Relaxed structures: Nb6AlIn

In Nb6AlIn, every Nb atom was replaced by V, Mn or Mo. Each began in the structure of Nb6AlIn, and the atoms and the lattice relaxed within its symmetry.

Mo6AlIn (Pm-3), held on the lattice of Nb6AlIn, relaxed in PBE (VASP):
{"group": "Pm-3", "cell": {"a": 5.259}, "sites": [["Al", "1b", 0.5, 0.5, 0.5], ["In", "1a", 0, 0, 0], ["Mo", "6f", 0, 0.5, 0.261]]}
